Relaxed structures: InAl3AsSb3

In InAl3AsSb3, one Al atom in 12 (next to 1 As and 3 Sb) was replaced by Zn, Ga or Hg. All runs used one cell of 32 atoms, in which the atoms and the lattice relaxed.

InAl3AsSb3 (Pm), relaxed in r2SCAN:
{"group": "Pm", "cell": {"a": 7.522, "b": 4.34, "c": 7.547, "beta": 109.32}, "sites": [["Al", "1a", 0.4903, 0, 0.5091], ["Al", "1a", 0.9987, 0, 0.9979], ["Al", "1b", 0.016, 0.5, 0.5065], ["As", "1b", 0.3708, 0.5, 0.6109], ["In", "1b", 0.4953, 0.5, 0.9848], ["Sb", "1a", 0.3669, 0, 0.1356], ["Sb", "1a", 0.8743, 0, 0.6241], ["Sb", "1b", 0.8877, 0.5, 0.1311]]}

Zn substituting for Al (next to 1 As and 3 Sb) in InAl3AsSb3 (Pm), 1 in 12, relaxed in r2SCAN:
32
Lattice="5.0686 0 7.1005 -2.5062 8.6206 7.0807 -2.5062 -8.6206 7.0807" pbc="T T T"
In -1.128 -2.171 3.574
Al 2.431 -0.019 3.599
In -1.128 2.155 3.575
Al 1.244 -2.188 6.987
Al 1.268 2.155 6.968
Al -2.462 -4.296 7.11
Al -2.479 0.031 7.111
Al -2.479 4.28 7.111
Sb 0.031 -4.341 7.986
Sb 0.038 -0.005 7.971
Sb 0.038 4.315 7.971
In -3.586 2.155 10.616
Al -0.075 -4.291 10.68
In -3.635 -2.139 10.654
Al -0.079 0.032 10.691
Al -0.079 4.278 10.691
As -1.127 -6.465 11.54
Sb 2.447 -4.334 11.586
As -1.133 -2.135 11.553
Sb 2.446 -0.006 11.585
As -1.123 2.155 11.557
Sb 2.446 4.316 11.585
As -1.133 6.446 11.553
Al -1.262 -2.122 14.067
Zn -1.27 2.155 14.051
Al -4.968 -0.015 14.191
Sb 1.282 -6.465 14.967
Sb 1.267 -2.141 14.967
Sb 1.223 2.155 14.951
Sb 1.267 6.451 14.967
Sb -2.475 0.031 15.067
Sb -0.059 0.023 18.667

Zn substituting for Al (next to 1 As and 3 Sb) in InAl3AsSb3 (Pm), 1 in 12, relaxed in PBEsol:
32
Lattice="5.0459 0 7.0723 -2.4976 8.5887 7.0544 -2.4976 -8.5887 7.0544" pbc="T T T"
In -1.127 -2.165 3.558
Al 2.419 -0.02 3.583
In -1.127 2.147 3.56
Al 1.261 2.147 6.94
Al 1.235 -2.181 6.959
Al -2.449 -4.278 7.088
Al -2.468 0.034 7.089
Al -2.468 4.261 7.089
Sb 0.041 -0.004 7.945
Sb 0.041 4.299 7.945
Sb 0.04 -4.335 7.954
Al -0.079 -4.275 10.638
In -3.625 -2.129 10.612
In -3.575 2.147 10.572
Al -0.082 0.031 10.651
Al -0.082 4.263 10.651
As -1.126 -6.442 11.491
Sb 2.434 -4.321 11.542
As -1.133 -2.128 11.506
Sb 2.435 -0.007 11.542
As -1.123 2.147 11.522
Sb 2.435 4.302 11.542
As -1.133 6.422 11.506
Al -1.263 -2.113 14.013
Zn -1.274 2.147 13.993
Al -4.946 -0.016 14.142
Sb 1.274 -6.442 14.91
Sb 1.256 -2.131 14.91
Sb 1.199 2.147 14.89
Sb 1.256 6.426 14.91
Sb -2.458 0.04 15.009
Sb -0.064 0.027 18.596

Ga substituting for Al (next to 1 As and 3 Sb) in InAl3AsSb3 (Pm), 1 in 12, relaxed in r2SCAN:
32
Lattice="5.0451 0 7.1092 -2.4996 8.6772 7.0929 -2.4996 -8.6772 7.0929" pbc="T T T"
In -1.147 -2.17 3.58
Al 2.431 0.002 3.619
In -1.147 2.169 3.58
Al 1.266 -2.168 6.986
Al 1.262 2.169 6.988
Al -2.486 -4.343 7.098
Al -2.491 -0.002 7.099
Al -2.491 4.341 7.099
Sb 0.024 -4.34 7.985
Sb 0.017 0.001 7.992
Sb 0.017 4.338 7.992
Al -0.069 -4.341 10.712
In -3.646 -2.169 10.673
Al -0.073 0.002 10.72
In -3.641 2.169 10.675
Al -0.073 4.336 10.72
As -1.136 -6.508 11.562
Sb 2.439 -4.34 11.594
As -1.135 -2.171 11.561
Sb 2.438 -0.001 11.595
As -1.137 2.169 11.573
Sb 2.438 4.339 11.595
As -1.135 6.51 11.561
Al -1.233 -2.171 14.079
Ga -1.232 2.169 14.103
Al -4.985 0.004 14.191
Sb 1.274 -6.508 14.997
Sb 1.278 -2.173 14.997
Sb 1.276 2.169 14.997
Sb 1.278 6.512 14.997
Sb -2.475 0.002 15.078
Sb -0.06 0.002 18.687

Ga substituting for Al (next to 1 As and 3 Sb) in InAl3AsSb3 (Pm), 1 in 12, relaxed in PBEsol:
32
Lattice="5.026 0 7.0874 -2.4849 8.654 7.0675 -2.4849 -8.654 7.0675" pbc="T T T"
In -1.142 -2.165 3.567
Al 2.416 0.002 3.606
In -1.142 2.163 3.567
Al 1.263 -2.162 6.962
Al 1.259 2.163 6.963
Al -2.466 -4.332 7.075
Al -2.472 -0.003 7.076
Al -2.472 4.329 7.076
Sb 0.035 -4.331 7.959
Sb 0.027 0.001 7.969
Sb 0.027 4.326 7.969
In -3.627 -2.162 10.634
In -3.621 2.163 10.635
Al -0.069 -4.329 10.673
Al -0.073 0.003 10.683
Al -0.073 4.324 10.683
As -1.128 -6.49 11.519
As -1.127 -2.165 11.517
As -1.129 2.163 11.536
As -1.127 6.492 11.517
Sb 2.432 -4.329 11.555
Sb 2.432 -0.001 11.556
Sb 2.432 4.328 11.556
Al -1.222 -2.165 14.029
Al -4.951 0.005 14.142
Ga -1.218 2.163 14.054
Sb 1.276 -6.49 14.947
Sb 1.28 -2.168 14.947
Sb 1.278 2.163 14.947
Sb 1.28 6.495 14.947
Sb -2.449 0.004 15.027
Sb -0.053 0.002 18.622

Hg substituting for Al (next to 1 As and 3 Sb) in InAl3AsSb3 (Pm), 1 in 12, relaxed in r2SCAN:
32
Lattice="5.0607 0 7.1219 -2.5392 8.6514 7.1283 -2.5392 -8.6514 7.1283" pbc="T T T"
Al -0.002 -0.027 0.028
In -1.152 -2.18 3.594
In -1.148 2.163 3.597
Al 2.416 -0.035 3.654
Al 1.235 -2.203 7.015
Al 1.255 2.163 6.999
Al -2.478 0.006 7.138
Al -2.478 4.32 7.138
Al -2.542 -4.299 7.156
Sb 0.042 -0.014 7.992
Sb 0.042 4.339 7.992
Sb -0.077 -4.254 8.094
In -3.691 -2.145 10.723
Al -0.096 0.015 10.715
In -3.665 2.163 10.7
Al -0.096 4.311 10.715
Al -0.124 -4.291 10.782
As -1.146 2.163 11.492
As -1.174 -6.489 11.613
Sb 2.416 -4.342 11.648
As -1.184 -2.121 11.63
Sb 2.425 -0.006 11.633
Sb 2.425 4.331 11.633
As -1.184 6.447 11.63
Al -1.304 -2.123 14.143
Hg -1.348 2.163 14.152
Sb 1.304 2.163 15.049
Sb 1.233 -6.489 15.053
Sb 1.214 -2.125 15.053
Sb 1.214 6.45 15.053
Sb -2.616 -0.072 15.222
Sb -0.123 0.016 18.776

Hg substituting for Al (next to 1 As and 3 Sb) in InAl3AsSb3 (Pm), 1 in 12, relaxed in PBEsol:
32
Lattice="5.0432 0 7.0975 -2.5253 8.619 7.1002 -2.5253 -8.619 7.1002" pbc="T T T"
In -1.147 -2.172 3.58
Al 2.406 -0.035 3.64
In -1.143 2.155 3.582
Al 1.231 -2.199 6.987
Al 1.253 2.155 6.971
Al -2.525 -4.281 7.131
Al -2.458 0.008 7.116
Al -2.458 4.302 7.116
Al -2.525 8.59 7.131
Sb 0.054 -0.014 7.965
Sb 0.054 4.324 7.965
Sb -0.064 -4.249 8.061
Al -0.12 -4.275 10.74
In -3.672 -2.138 10.68
Al -0.093 0.015 10.673
In -3.644 2.155 10.653
Al -0.093 4.294 10.673
As -1.14 2.155 11.46
As -1.164 -6.464 11.563
Sb 2.412 -4.328 11.605
As -1.176 -2.113 11.581
Sb 2.419 -0.006 11.593
Sb 2.419 4.315 11.593
As -1.176 6.423 11.581
Al -1.294 -2.111 14.087
Hg -1.335 2.155 14.091
Sb 1.234 -6.464 14.998
Sb 1.214 -2.115 14.998
Sb 1.292 2.155 14.989
Sb 1.214 6.424 14.998
Sb -2.589 -0.06 15.162
Sb -0.114 0.018 18.705
